Ca3Zn5S5Se3 (P3m1)

This crystal was modelled from Mg3Zn5S5Se3 (P3m1; itself made from ZnS by substitution) by replacing Mg by Ca.

The geometry is from r2SCAN (our DFT code, 500 eV cutoff) under symmetry constraints. Single-point runs followed with the hybrid HSE06 (our DFT code). Values from PBEsol (our DFT code) follow a separate relaxation.

Computing times, on virtual CPUs of a shared AMD EPYC server
Method | k-points | One run
r2SCAN (our DFT code) | 7×7×1 | 56 s on 1 CPU
PBEsol (our DFT code) | 7×7×1 | 48 s on 1 CPU
LAK (VASP) | 7×7×1 | not given
r2SCAN0 (VASP) | 4×4×1 | not given
HSE06 (our DFT code) | 4×4×1 | 2.3 min on 2 CPUs
One run is the wall time to compute the 16-atom cell from scratch, at fixed geometry with those k-points, plus any analysis of its bands, orbitals and charges, which differs between methods.

The formation energy's elemental references include the S8 molecule.

Band gap (eV): r2SCAN gives 1.75, HSE06 gives 2.27, PBEsol gives 1.22
Formation energy (eV/atom): r2SCAN gives −1.303, PBEsol gives −1.103
Volume per atom (Å³): r2SCAN gives 24.69, PBEsol gives 24.13
Harmonic-mean electron mass (m_e): r2SCAN gives 0.218, PBEsol gives 0.179
Harmonic-mean hole mass (m_e): r2SCAN gives 0.48, PBEsol gives 0.40
Mean electronic permittivity: r2SCAN gives 5.00

In r2SCAN the gap is direct; the valence edge is mainly Se p. r2SCAN0 typically makes a semiconductor's gap 0.7 eV too wide. The hybrid r2SCAN0 in the program VASP disagrees on the band gap, giving 3.29 eV.

At 0 K, r2SCAN finds a vibration that is very soft or unstable.

The crystal is trigonal (P3m1). Its primitive cell in POSCAR format:
Ca3Zn5S5Se3
1.0
4.0748 0 0
-2.0374 3.5289 0
0 0 27.4745
Ca S Zn Se
3 5 5 3
Direct
0.3333 0.6667 0.7462
0.6667 0.3333 0.8881
0 0 0.4939
0 0 0.5938
0.6667 0.3333 0.988
0.3333 0.6667 0.845
0.3333 0.6667 0.4516
0.6667 0.3333 0.704
0.3333 0.6667 0.1308
0 0 0.0134
0.6667 0.3333 0.2489
0.3333 0.6667 0.3671
0.6667 0.3333 0.6196
0.3333 0.6667 0.2198
0.6667 0.3333 0.3381
0 0 0.1022